Relaxed structures: InGa3Se4

A uniaxial stress strained InGa3Se4 along [11-20]. Positive strain is tensile. The atoms and the rest of the lattice relaxed, so that the only stress is the imposed one.

InGa3Se4 (P3m1), -2.4% uniaxial strain along [11-20], relaxed in PBE+D3(BJ):
{"group": "Cm", "cell": {"a": 6.677, "b": 3.74, "c": 16.16, "beta": 90.01}, "sites": [["Ga", "2a", 0.1728, 0.5, 0.9255], ["Ga", "2a", 0.1728, 0.5, 0.0768], ["Ga", "2a", 0.4966, 0.5, 0.414], ["In", "2a", 0.4978, 0.5, 0.5759], ["Se", "2a", 0.0031, 0, 0.8537], ["Se", "2a", 0.0033, 0, 0.1489], ["Se", "2a", 0.3267, 0, 0.6637], ["Se", "2a", 0.327, 0, 0.3416]]}

InGa3Se4 (P3m1), -1.2% uniaxial strain along [11-20], relaxed in PBE+D3(BJ):
{"group": "Cm", "cell": {"a": 6.657, "b": 3.786, "c": 16.117, "beta": 90.0}, "sites": [["Ga", "2a", 0.1687, 0.5, 0.9253], ["Ga", "2a", 0.1687, 0.5, 0.077], ["Ga", "2a", 0.4993, 0.5, 0.4138], ["In", "2a", 0.4999, 0.5, 0.5762], ["Se", "2a", 0.0006, 0, 0.8537], ["Se", "2a", 0.0007, 0, 0.1488], ["Se", "2a", 0.331, 0, 0.6636], ["Se", "2a", 0.3311, 0, 0.3417]]}

InGa3Se4 (P3m1), +1.2% uniaxial strain along [11-20], relaxed in PBE+D3(BJ):
{"group": "Cm", "cell": {"a": 6.618, "b": 3.878, "c": 16.023, "beta": 90.0}, "sites": [["Ga", "2a", 0.3354, 0, 0.9248], ["Ga", "2a", 0.3354, 0, 0.0775], ["Ga", "2a", 0.4992, 0.5, 0.4133], ["In", "2a", 0.4999, 0.5, 0.5768], ["Se", "2a", 0.0006, 0, 0.8538], ["Se", "2a", 0.0007, 0, 0.1487], ["Se", "2a", 0.1643, 0.5, 0.6634], ["Se", "2a", 0.1645, 0.5, 0.3417]]}

InGa3Se4 (P3m1), +2.4% uniaxial strain along [11-20], relaxed in PBE+D3(BJ):
{"group": "Cm", "cell": {"a": 6.598, "b": 3.924, "c": 15.971, "beta": 90.01}, "sites": [["Ga", "2a", 0.3374, 0, 0.9245], ["Ga", "2a", 0.3375, 0, 0.0778], ["Ga", "2a", 0.4984, 0.5, 0.413], ["In", "2a", 0.4998, 0.5, 0.5771], ["Se", "2a", 0.0013, 0, 0.8539], ["Se", "2a", 0.0014, 0, 0.1487], ["Se", "2a", 0.162, 0.5, 0.6634], ["Se", "2a", 0.1623, 0.5, 0.3417]]}

InGa3Se4 (P3m1), +2.4% uniaxial strain along [11-20], other dimensions held, relaxed in PBE+D3(BJ):
{"group": "Cm", "cell": {"a": 6.638, "b": 3.924, "c": 16.071, "beta": 90.0}, "sites": [["Ga", "2a", 0.3364, 0, 0.9249], ["Ga", "2a", 0.3364, 0, 0.0774], ["Ga", "2a", 0.4989, 0.5, 0.4134], ["In", "2a", 0.5, 0.5, 0.5768], ["Se", "2a", 0.0009, 0, 0.8548], ["Se", "2a", 0.0009, 0, 0.1477], ["Se", "2a", 0.1631, 0.5, 0.6623], ["Se", "2a", 0.1634, 0.5, 0.3427]]}
